Crystal record: Ga6NSb2PAs2 (Pm)

Ga6NSb2PAs2 was derived from In6NP3As2 (Pm; itself made from InP by substitution) by replacing In by Ga, then replacing 66.7% of the P by Sb in an ordered pattern.

VASP relaxed the cell in r2SCAN, with PBE PAW potentials (N, P, Ga_d, As, Sb), a 520 eV cutoff, Gaussian smearing of 0.1 eV. A copy was also relaxed with PBEsol (VASP) and the machine-learned potential PET-OMAD-S.

Computing times, on virtual CPUs of a shared Intel Xeon server
Method | k-points | One run
r2SCAN (VASP) | 5×8×4 | 3.6 min on 12 CPUs
PBEsol (VASP) | 5×8×4 | 2.1 min on 6 CPUs
HSE06 (VASP) | 6×8×4 | 99 min on 16 CPUs
PET-OMAD-S | n/a | under 1 s on 1 CPU
One run is the wall time to compute the 12-atom cell from scratch, at fixed geometry with those k-points, plus any analysis of its bands, orbitals and charges, which differs between methods. HSE06 (VASP) takes its exact exchange from every second k-point along each axis.

A machine-learned potential finds that this structure, once disturbed, distorts and gains at least 13 meV per atom. The formation energy's elemental references include orthorhombic P. The density of states is a broadened average over interpolated bands, and can be 20% or more from the value at the Fermi level itself.

Property | r2SCAN | PBEsol | PET-OMAD-S
Formation energy (eV/atom) | −0.189 | −0.101 | −0.116
Volume per atom (Å³) | 22.14 | 21.95 | 21.87
Density of states within 0.4 eV of E_F (states/eV per atom) | 0.11 | 0.15 | n/a

It has no band gap in r2SCAN. It has none in HSE06 either.

At 0 K, PET-OMAD-S finds almost no stiffness against one strain.

The crystal is monoclinic (Pm). Its primitive cell in POSCAR format:
Ga6NSb2PAs2
1.0
6.8928 0 0.0101
0 3.9627 0
0.014 0 9.7284
N Sb P As Ga
1 2 1 2 6
Direct
0.0073 0 0.7511
0.8364 0.5 0.4313
0.1618 0.5 0.0738
0.3264 0 0.4258
0.4975 0.5 0.7453
0.674 0 0.0766
0.993 0 0.9545
0.5105 0.5 0.9915
0.2928 0 0.6798
0.1826 0.5 0.3395
0.8727 0.5 0.6969
0.6451 0 0.334